Relaxed structures: GeSi2N4

A uniaxial stress strained GeSi2N4 along [001]. Positive strain is tensile. Indices refer to the conventional cell of the ordered crystal (Cc). On the cubic axes of the simpler crystal in which Si and Ge aren't told apart, [001] is of the type <111>. The atoms and the rest of the lattice relaxed, so that the only stress is the imposed one.

GeSi2N4 (Cc), -1% uniaxial strain along [001], relaxed in PBEsol (VASP):
{"group": "Cc", "cell": {"a": 6.523, "b": 9.352, "c": 5.629, "beta": 124.66}, "sites": [["Ge", "4a", 0.188, 0.0669, 0.3742], ["N", "4a", 0.0098, 0.4977, 0.5675], ["N", "4a", 0.0194, 0.0326, 0.9891], ["N", "4a", 0.1885, 0.2598, 0.4411], ["N", "4a", 0.2818, 0.2787, 0.0019], ["Si", "4a", 0.0637, 0.3139, 0.6297], ["Si", "4a", 0.2489, 0.3765, 0.2465]]}

GeSi2N4 (Cc), -2% uniaxial strain along [001], relaxed in PBEsol (VASP):
{"group": "Cc", "cell": {"a": 6.507, "b": 9.373, "c": 5.572, "beta": 124.33}, "sites": [["Ge", "4a", 0.1891, 0.0678, 0.3751], ["N", "4a", 0.0098, 0.4977, 0.5676], ["N", "4a", 0.0192, 0.0321, 0.989], ["N", "4a", 0.189, 0.26, 0.4412], ["N", "4a", 0.2811, 0.2783, 0.0014], ["Si", "4a", 0.0624, 0.314, 0.629], ["Si", "4a", 0.2494, 0.3773, 0.2467]]}

GeSi2N4 (Cc), -3% uniaxial strain along [001], relaxed in PBEsol (VASP):
{"group": "Cc", "cell": {"a": 6.491, "b": 9.394, "c": 5.516, "beta": 123.99}, "sites": [["Ge", "4a", 0.1902, 0.0686, 0.376], ["N", "4a", 0.0098, 0.4976, 0.5676], ["N", "4a", 0.0191, 0.0316, 0.9888], ["N", "4a", 0.1895, 0.2602, 0.4413], ["N", "4a", 0.2805, 0.2779, 0.0009], ["Si", "4a", 0.0611, 0.3142, 0.6284], ["Si", "4a", 0.25, 0.3781, 0.2469]]}

GeSi2N4 (Cc), -3% uniaxial strain along [001], other dimensions held, relaxed in PBEsol (VASP):
{"group": "Cc", "cell": {"a": 6.474, "b": 9.332, "c": 5.516, "beta": 124.18}, "sites": [["Ge", "4a", 0.1898, 0.0683, 0.3756], ["N", "4a", 0.0096, 0.4977, 0.5657], ["N", "4a", 0.0182, 0.0307, 0.9888], ["N", "4a", 0.191, 0.2602, 0.443], ["N", "4a", 0.28, 0.2772, 0.0013], ["Si", "4a", 0.0616, 0.3141, 0.6288], ["Si", "4a", 0.2498, 0.3778, 0.2467]]}
